Relaxed structures: Y2Sc3In3N8

One point defect at a time was put into Y2Sc3In3N8: N vacancy (next to 1 In, 3 Sc and 2 Y); N vacancy (next to 3 In, 1 Sc and 2 Y); Sc vacancy (site 1 of 2). The perfect cell has 32 atoms. Its lattice was held, and the atoms relaxed.

Y2Sc3In3N8 (Cmm2), relaxed in r2SCAN:
{"group": "Cmm2", "cell": {"a": 6.648, "b": 9.241, "c": 6.623}, "sites": [["In", "2a", 0, 0, 0.4913], ["In", "4c", 0.25, 0.25, 0.7525], ["N", "4d", 0.2418, 0.5, 0.2397], ["N", "4d", 0.2446, 0.5, 0.7539], ["N", "4e", 0, 0.2441, 0.4935], ["N", "4e", 0, 0.2565, 0.016], ["Sc", "2b", 0, 0.5, 0.0072], ["Sc", "4c", 0.25, 0.25, 0.2463], ["Y", "2a", 0, 0, 0.9953], ["Y", "2b", 0, 0.5, 0.5024]]}

Y2Sc3In3N8 (Cmm2), relaxed in PBEsol:
{"group": "Cmm2", "cell": {"a": 6.617, "b": 9.188, "c": 6.589}, "sites": [["In", "2a", 0, 0, 0.4896], ["In", "4c", 0.25, 0.25, 0.7531], ["N", "4d", 0.2409, 0.5, 0.2382], ["N", "4d", 0.2438, 0.5, 0.7544], ["N", "4e", 0, 0.2448, 0.4927], ["N", "4e", 0, 0.2561, 0.0184], ["Sc", "2b", 0, 0.5, 0.0077], ["Sc", "4c", 0.25, 0.25, 0.246], ["Y", "2a", 0, 0, 0.9947], ["Y", "2b", 0, 0.5, 0.5025]]}

A neutral N vacancy (next to 1 In, 3 Sc and 2 Y) in Y2Sc3In3N8 (Cmm2), 32-atom cell, relaxed in r2SCAN:
31
Lattice="-6.6484 0 0 3.3242 -4.6206 6.6231 -3.3242 4.6206 6.6231" pbc="T T T"
Y -6.647 0 0.06
N -4.903 0 1.595
N -1.718 0 1.621
N 0.02 -2.275 3.333
Y -3.417 0 3.257
N -6.628 2.275 3.333
In -0.206 0 3.555
Sc -1.634 -2.457 4.96
Sc -4.967 -2.303 4.994
Sc -4.967 2.303 4.994
Sc -8.282 2.457 4.96
N -4.894 0 5.06
N -0.001 -2.359 6.488
N -3.285 -2.234 6.491
N -3.285 2.234 6.491
N -6.649 2.359 6.488
Y -6.628 0 6.682
Sc -3.44 0 6.686
In -1.682 -2.325 8.247
N -4.95 0 8.232
N -1.7 0 8.213
In -1.682 2.325 8.247
In 1.656 -2.331 8.283
In -4.992 2.331 8.283
Y -3.277 0 9.922
N 0.034 -2.259 9.974
In -0.03 0 9.987
N -6.614 2.259 9.974
N -4.922 0 11.634
N -1.68 0 11.635
Sc -3.283 0 13.218

A neutral N vacancy (next to 1 In, 3 Sc and 2 Y) in Y2Sc3In3N8 (Cmm2), 32-atom cell, relaxed in PBEsol:
31
Lattice="-6.6171 0 0 3.3086 -4.5941 6.5891 -3.3086 4.5941 6.5891" pbc="T T T"
Y -6.615 0 0.064
N -4.867 0 1.573
N -1.713 0 1.612
Y -3.408 0 3.238
N 0.019 -2.266 3.326
N -6.598 2.266 3.326
In -0.225 0 3.564
Sc -1.625 -2.444 4.934
Sc -8.243 2.444 4.934
Sc -4.945 -2.289 4.97
N -4.871 0 5.042
Sc -4.945 2.289 4.97
N -0.001 -2.342 6.439
N -3.266 -2.223 6.439
N -3.266 2.223 6.439
N -6.618 2.342 6.439
Sc -3.42 0 6.647
Y -6.593 0 6.661
In -1.675 -2.314 8.205
In 1.649 -2.318 8.236
N -4.917 0 8.185
N -1.702 0 8.161
In -4.968 2.318 8.236
In -1.675 2.314 8.205
N 0.033 -2.253 9.929
Y -3.258 0 9.872
In -0.029 0 9.948
N -6.584 2.253 9.929
N -4.893 0 11.579
N -1.677 0 11.583
Sc -3.266 0 13.146

A neutral N vacancy (next to 3 In, 1 Sc and 2 Y) in Y2Sc3In3N8 (Cmm2), 32-atom cell, relaxed in r2SCAN:
31
Lattice="-6.6484 0 0 3.3242 -4.6206 6.6231 -3.3242 4.6206 6.6231" pbc="T T T"
Y -0.009 0 0.039
N -4.933 0 1.617
Y -3.32 0 3.317
N 0.06 -2.274 3.387
In -6.585 0 3.425
N -6.588 2.274 3.387
Sc -1.677 -2.301 4.991
Sc 1.657 -2.324 5
N -4.905 0 5.014
N -1.696 0 4.975
Sc -4.992 2.324 5
Sc -1.677 2.301 4.991
N -0.048 -2.351 6.485
N -3.295 -2.233 6.5
N -3.295 2.233 6.5
N -6.696 2.351 6.485
Sc -3.33 0 6.584
Y -6.642 0 6.657
N -4.944 0 8.247
In 1.668 -2.38 8.261
In -1.658 -2.301 8.262
N -1.694 0 8.253
In -1.658 2.301 8.262
In -4.98 2.38 8.261
Y -3.325 0 9.906
N -0.028 -2.244 10.007
In -6.642 0 9.975
N -6.676 2.244 10.007
N -4.964 0 11.672
N -1.739 0 11.72
Sc -3.412 0 13.125

A neutral N vacancy (next to 3 In, 1 Sc and 2 Y) in Y2Sc3In3N8 (Cmm2), 32-atom cell, relaxed in PBEsol:
31
Lattice="-6.6171 0 0 3.3086 -4.5941 6.5891 -3.3086 4.5941 6.5891" pbc="T T T"
Y -0.004 0 0.038
N -4.899 0 1.6
Y -3.309 0 3.306
N 0.054 -2.266 3.372
In -6.56 0 3.413
N -6.563 2.266 3.372
Sc -1.669 -2.289 4.967
Sc 1.648 -2.31 4.981
N -4.878 0 4.994
N -1.697 0 4.961
Sc -4.969 2.31 4.981
Sc -1.669 2.289 4.967
N -0.042 -2.334 6.439
N -6.659 2.334 6.439
N -3.284 -2.224 6.455
Sc -3.313 0 6.548
N -3.284 2.224 6.455
Y -6.611 0 6.626
In 1.66 -2.37 8.216
In -1.65 -2.289 8.216
N -4.916 0 8.202
N -1.693 0 8.205
In -1.65 2.289 8.216
In -4.957 2.37 8.216
In -6.611 0 9.931
Y -3.31 0 9.856
N -0.025 -2.24 9.957
N -6.642 2.24 9.957
N -4.936 0 11.619
N -1.734 0 11.665
Sc -3.392 0 13.059

A neutral Sc vacancy (site 1 of 2) in Y2Sc3In3N8 (Cmm2), 32-atom cell, spin-polarized, relaxed in r2SCAN:
31
Lattice="-6.6484 0 0 3.3242 -4.6206 6.6231 -3.3242 4.6206 6.6231" pbc="T T T"
N -1.753 0.064 1.577
N -5.007 -0.077 1.681
N -0.211 -2.222 3.224
Y -3.359 -0.079 3.331
In 0.017 -0.028 3.394
N -6.665 2.262 3.355
Sc -1.662 -2.31 5.006
N -1.707 -0.001 5.027
N -4.916 0.18 5.044
Sc -4.986 2.31 4.968
Sc -1.662 2.31 4.978
N -3.3 2.262 6.526
N -6.673 2.358 6.526
Y -3.366 -4.547 6.612
Y 0.042 -0.074 6.612
Sc -3.343 -0.017 6.566
N -0.197 -2.406 6.674
N -3.127 -2.215 6.674
In -4.986 2.31 8.127
N -4.895 -0.064 8.2
In -1.662 2.31 8.233
In 1.662 -2.31 8.251
N -1.641 0.077 8.304
In -1.662 -2.31 8.375
N -6.437 2.222 9.847
N 0.016 -2.262 9.978
In -6.665 0.028 10.017
Y -3.289 0.079 9.955
N -1.732 -0.18 11.667
N -4.941 0.001 11.65
Sc -3.306 0.017 13.189

A neutral Sc vacancy (site 1 of 2) in Y2Sc3In3N8 (Cmm2), 32-atom cell, spin-polarized, relaxed in PBEsol (doubtful):
31
Lattice="-6.6171 0 0 3.3086 -4.5941 6.5891 -3.3086 4.5941 6.5891" pbc="T T T"
N -4.963 -0.06 1.646
N -1.75 0.058 1.575
N -0.168 -2.216 3.2
Y -3.35 -0.087 3.313
N -6.64 2.251 3.349
In 0.013 -0.032 3.384
Sc -4.963 2.297 4.949
Sc -1.654 -2.297 4.977
N -1.706 -0.009 5.01
N -4.889 0.185 5.027
Sc -1.654 2.297 4.956
Sc -3.315 -0.028 6.544
N -6.645 2.342 6.473
N -3.281 2.252 6.473
Y -3.352 -4.516 6.588
N -0.176 -2.387 6.622
N -3.133 -2.207 6.622
Y 0.043 -0.078 6.588
In -4.963 2.297 8.114
In 1.654 -2.297 8.169
N -4.867 -0.058 8.164
N -1.654 0.06 8.235
In -1.654 2.297 8.24
In -1.654 -2.297 8.303
N -6.449 2.216 9.789
N 0.023 -2.251 9.938
Y -3.267 0.087 9.902
In -6.631 0.032 9.973
N -1.729 -0.185 11.616
N -4.911 0.009 11.599
Sc -3.302 0.028 13.133
